Nb2WSe4S2 (Cm)

Nb2WSe4S2 was derived from Nb2MoSe6 (C2/m) by replacing Mo by W, then replacing 33.3% of the Se by S in an ordered pattern.

r2SCAN+D3(BJ): meta-GGA DFT (our DFT code), gave the structure
HSE06+D3(BJ): hybrid DFT (our DFT code), at the r2SCAN+D3(BJ) geometry
rVV10: plane-wave DFT (our DFT code), relaxed for itself

Computing times, on virtual CPUs of a shared Intel Xeon server
Method | k-points | One run
r2SCAN+D3(BJ) (our DFT code) | 10×5×10 | 3.4 min on 4 CPUs
r2SCAN+D3(BJ) (VASP) | 10×5×10 | not given
rVV10 (our DFT code) | 10×5×10 | 3.6 min on 2 CPUs
HSE06+D3(BJ) (our DFT code) | 10×5×10 | 4.4 min on 16 CPUs
One run is the wall time to compute the 9-atom cell from scratch, at fixed geometry with those k-points, plus any analysis of its bands, orbitals and charges, which differs between methods.

The formation energy's elemental references include the S8 molecule. HSE06+D3(BJ) tends to make a metal's bands too wide and its moments too large, so a GGA is often nearer to measurement. The density of states is a broadened average over interpolated bands, and can be 20% or more from the value at the Fermi level itself.

data_Nb2WSe4S2
_symmetry_space_group_name_H-M 'Cm'
_symmetry_Int_Tables_number 8
_cell_length_a 15.99
_cell_length_b 3.4
_cell_length_c 7.386
_cell_angle_alpha 90
_cell_angle_beta 110.12
_cell_angle_gamma 90
loop_
_atom_site_label
_atom_site_fract_x
_atom_site_fract_y
_atom_site_fract_z
Se1 0.8302 0 0.9433
S1 0.1653 0 0.0734
Se2 0.8289 0 0.427
Se3 0.17 0 0.5711
Se4 0.5135 0 0.75
S2 0.4915 0 0.2353
Nb1 0.6458 0 0.2855
Nb2 0.3524 0 0.7093
W1 0.0024 0 0.0052

Formation energy (eV/atom): r2SCAN+D3(BJ) gives −0.894, rVV10 gives −0.753
Volume per atom (Å³): r2SCAN+D3(BJ) gives 20.94, rVV10 gives 21.70
Density of states within 0.4 eV of E_F (states/eV per atom): r2SCAN+D3(BJ) gives 0.29, HSE06+D3(BJ) gives 0.21, rVV10 gives 0.35

It has no band gap in r2SCAN+D3(BJ), and the states at the Fermi level are mainly Se p, Nb d and W d. It has none in HSE06+D3(BJ) either. The tight-binding model GFN1-xTB disagrees on the density of states within 0.4 eV of E_F, giving 0.68 states/eV per atom.